Relaxed structures: La3Pd2NiSn3

Films of La3Pd2NiSn3 with (10-10) faces were cut to different thicknesses. Each has the bulk's composition, and bare surfaces. Indices refer to the conventional cell of the ordered crystal (P-62m). The in-plane lattice was held at the bulk's, and all atoms relaxed.

La3Pd2NiSn3 (P-62m), relaxed in PBEsol:
{"group": "P-62m", "cell": {"a": 7.576, "c": 4.087}, "sites": [["La", "3f", 0, 0.4114, 0], ["Ni", "1a", 0, 0, 0], ["Pd", "2d", "1/3", "2/3", 0.5], ["Sn", "3g", 0, 0.7599, 0.5]]}

La3Pd2NiSn3 (P-62m), relaxed in r2SCAN+rVV10:
{"group": "P-62m", "cell": {"a": 7.642, "c": 4.105}, "sites": [["La", "3f", 0, 0.4116, 0], ["Ni", "1a", 0, 0, 0], ["Pd", "2d", "1/3", "2/3", 0.5], ["Sn", "3g", 0, 0.7616, 0.5]]}

The (10-10) surface of La3Pd2NiSn3 (P-62m), 6.6 Å film, relaxed in r2SCAN:
9
Lattice="4.1212 0 0 0 7.6828 0 0 0 18.4031" pbc="T T F"
La 0 2.323 6.62
Pd 2.061 0.052 7.265
Sn 2.061 4.759 7.501
Sn 2.061 2.046 9.202
Ni 0 3.732 9.202
La 0 6.841 9.202
Sn 2.061 4.759 10.902
Pd 2.061 0.052 11.138
La 0 2.323 11.783

The (10-10) surface of La3Pd2NiSn3 (P-62m), 6.6 Å film, relaxed in PBEsol:
9
Lattice="4.0865 0 0 0 7.5765 0 0 0 18.4031" pbc="T T F"
La 0 2.258 6.655
Pd 2.043 0.044 7.262
Sn 2.043 4.709 7.548
Sn 2.043 2.008 9.202
Ni 0 3.697 9.202
La 0 6.792 9.202
Sn 2.043 4.709 10.855
Pd 2.043 0.044 11.141
La 0 2.258 11.748

The (10-10) surface of La3Pd2NiSn3 (P-62m), 6.6 Å film, relaxed in r2SCAN+rVV10:
9
Lattice="4.1047 0 0 0 7.6422 0 0 0 18.4031" pbc="T T F"
La 0 2.304 6.617
Pd 2.052 0.048 7.266
Sn 2.052 4.736 7.508
Sn 2.052 2.037 9.202
Ni 0 3.719 9.202
La 0 6.816 9.202
Sn 2.052 4.736 10.895
Pd 2.052 0.048 11.137
La 0 2.304 11.786

The (10-10) surface of La3Pd2NiSn3 (P-62m), 13.1 Å film, relaxed in r2SCAN:
18
Lattice="4.1212 0 0 0 7.6828 0 0 0 24.9649" pbc="T T F"
La 0 2.328 6.602
Pd 2.061 0.091 7.167
Sn 2.061 4.761 7.495
La 0 6.939 9.102
Sn 2.061 2.017 9.212
Ni 0 3.793 9.196
Sn 2.061 4.746 10.738
Pd 2.061 7.668 11.345
La 0 2.229 11.919
La 0 6.07 13.045
Pd 2.061 3.826 13.62
Sn 2.061 0.905 14.227
Sn 2.061 5.859 15.752
Ni 0 7.634 15.768
La 0 3.098 15.863
Sn 2.061 0.919 17.469
Pd 2.061 3.932 17.798
La 0 6.17 18.363

The (10-10) surface of La3Pd2NiSn3 (P-62m), 13.1 Å film, relaxed in PBEsol:
18
Lattice="4.0865 0 0 0 7.5765 0 0 0 24.9649" pbc="T T F"
La 0 2.266 6.673
Pd 2.043 0.075 7.232
Sn 2.043 4.702 7.549
Ni 0 3.753 9.248
La 0 6.855 9.156
Sn 2.043 1.982 9.259
Sn 2.043 4.694 10.772
Pd 2.043 7.564 11.368
La 0 2.203 11.926
La 0 5.991 13.039
Pd 2.043 3.776 13.597
Sn 2.043 0.905 14.193
Sn 2.043 5.77 15.706
Ni 0 7.541 15.717
La 0 3.066 15.809
Sn 2.043 0.914 17.416
Pd 2.043 3.864 17.733
La 0 6.055 18.292

The (10-10) surface of La3Pd2NiSn3 (P-62m), 13.1 Å film, relaxed in r2SCAN+rVV10:
18
Lattice="4.1047 0 0 0 7.6422 0 0 0 24.9649" pbc="T T F"
La 0 2.307 6.612
Pd 2.052 0.084 7.187
Sn 2.052 4.737 7.515
La 0 6.909 9.122
Sn 2.052 2.007 9.226
Ni 0 3.777 9.216
Sn 2.052 4.723 10.749
Pd 2.052 7.628 11.352
La 0 2.218 11.923
La 0 6.039 13.042
Pd 2.052 3.807 13.613
Sn 2.052 0.902 14.216
Sn 2.052 5.828 15.739
Ni 0 7.598 15.749
La 0 3.087 15.843
Sn 2.052 0.915 17.45
Pd 2.052 3.905 17.778
La 0 6.128 18.352

The (10-10) surface of La3Pd2NiSn3 (P-62m), 19.7 Å film, relaxed in r2SCAN:
27
Lattice="4.1212 0 0 0 7.6828 0 0 0 31.5266" pbc="T T F"
La 0 2.331 6.555
Pd 2.061 0.093 7.115
Sn 2.061 4.766 7.455
La 0 6.942 9.052
Sn 2.061 2.024 9.167
Ni 0 3.793 9.164
Sn 2.061 4.758 10.699
Pd 2.061 7.674 11.308
La 0 2.244 11.861
La 0 6.084 13.01
Pd 2.061 3.828 13.553
Sn 2.061 0.898 14.181
Ni 0 0.001 15.763
La 0 3.159 15.763
Sn 2.061 5.846 15.763
Sn 2.061 0.898 17.346
Pd 2.061 3.828 17.974
La 0 6.084 18.516
La 0 2.244 19.666
Pd 2.061 7.674 20.219
Sn 2.061 4.758 20.828
Sn 2.061 2.024 22.36
Ni 0 3.793 22.363
La 0 6.942 22.475
Sn 2.061 4.766 24.072
Pd 2.061 0.093 24.411
La 0 2.331 24.972

The (10-10) surface of La3Pd2NiSn3 (P-62m), 19.7 Å film, relaxed in PBEsol:
27
Lattice="4.0865 0 0 0 7.5765 0 0 0 31.5266" pbc="T T F"
La 0 2.269 6.67
Pd 2.043 0.076 7.226
Sn 2.043 4.704 7.553
La 0 6.856 9.152
Sn 2.043 1.985 9.259
Ni 0 3.752 9.259
Sn 2.043 4.702 10.777
Pd 2.043 7.571 11.379
La 0 2.219 11.915
La 0 6.001 13.048
Pd 2.043 3.778 13.585
Sn 2.043 0.896 14.189
Ni 0 0.004 15.763
La 0 3.119 15.763
Sn 2.043 5.756 15.763
Sn 2.043 0.896 17.338
Pd 2.043 3.778 17.941
La 0 6.001 18.478
La 0 2.219 19.612
Pd 2.043 7.571 20.148
Sn 2.043 4.702 20.749
Sn 2.043 1.985 22.268
Ni 0 3.752 22.268
La 0 6.856 22.375
Sn 2.043 4.704 23.973
Pd 2.043 0.076 24.3
La 0 2.269 24.856

The (10-10) surface of La3Pd2NiSn3 (P-62m), 19.7 Å film, relaxed in r2SCAN+rVV10:
27
Lattice="4.1047 0 0 0 7.6422 0 0 0 31.5266" pbc="T T F"
La 0 2.31 6.583
Pd 2.052 0.087 7.153
Sn 2.052 4.742 7.493
La 0 6.911 9.089
Sn 2.052 2.013 9.197
Ni 0 3.776 9.202
Sn 2.052 4.734 10.726
Pd 2.052 7.634 11.333
La 0 2.233 11.882
La 0 6.052 13.022
Pd 2.052 3.809 13.565
Sn 2.052 0.895 14.187
Ni 0 0 15.763
La 0 3.145 15.763
Sn 2.052 5.814 15.763
Sn 2.052 0.895 17.34
Pd 2.052 3.809 17.962
La 0 6.052 18.504
La 0 2.233 19.644
Pd 2.052 7.634 20.194
Sn 2.052 4.734 20.8
Sn 2.052 2.013 22.329
Ni 0 3.776 22.325
La 0 6.911 22.438
Sn 2.052 4.742 24.034
Pd 2.052 0.087 24.373
La 0 2.31 24.944
